Monoclinic WTaC from first principles

This crystal was derived from WMoC (P21/c; itself made from Mo2C by substitution) by replacing Mo by Ta.

Method
The geometry is from PBEsol (VASP, 520 eV cutoff) under symmetry constraints. Values from the machine-learned potential PET-OMat-S follow a separate relaxation.

Computing times, on virtual CPUs of a shared server
Method | k-points | One run
PBEsol (VASP) | 7×7×6 | not given
MS2 (GPAW) | 7×7×6 | 6.6 min on 8 CPUs
PET-OMat-S | n/a | under 1 s on 1 CPU
One run is the wall time to compute the 12-atom cell from scratch, at fixed geometry with those k-points, plus any analysis of its bands, orbitals and charges, which differs between methods.

The density of states is a broadened average over interpolated bands, and can be 20% or more from the value at the Fermi level itself. The formation energy's elemental references include diamond-cubic C.

Structure
The crystal is monoclinic (P21/c). Its primitive cell in POSCAR format:
WTaC
1.0
5.2491 0 -0.0259
0 4.8127 0
-0.0303 0 6.1306
C Ta W
4 4 4
Direct
0.2577 0.4956 0.1228
0.7423 0.9956 0.3772
0.7423 0.5044 0.8772
0.2577 0.0044 0.6228
0.9187 0.245 0.1237
0.0813 0.745 0.3763
0.9187 0.255 0.6237
0.0813 0.755 0.8763
0.4224 0.2586 0.3822
0.5776 0.7586 0.1178
0.4224 0.2414 0.8822
0.5776 0.7414 0.6178

Properties
Property | Method and value
Formation energy (eV/atom) | PBEsol gives −0.390, PET-OMat-S gives −0.344
Volume per atom (Å³) | PBEsol gives 12.91, PET-OMat-S gives 13.27
Bulk modulus (GPa) | PET-OMat-S gives 287
Density of states within 0.4 eV of E_F (states/eV per atom) | PBEsol gives 0.41

It has no band gap in PBEsol, and the states at the Fermi level are mainly W d and Ta d.

Stability
At 0 K, PET-OMat-S finds no imaginary vibration in a supercell of 48 atoms.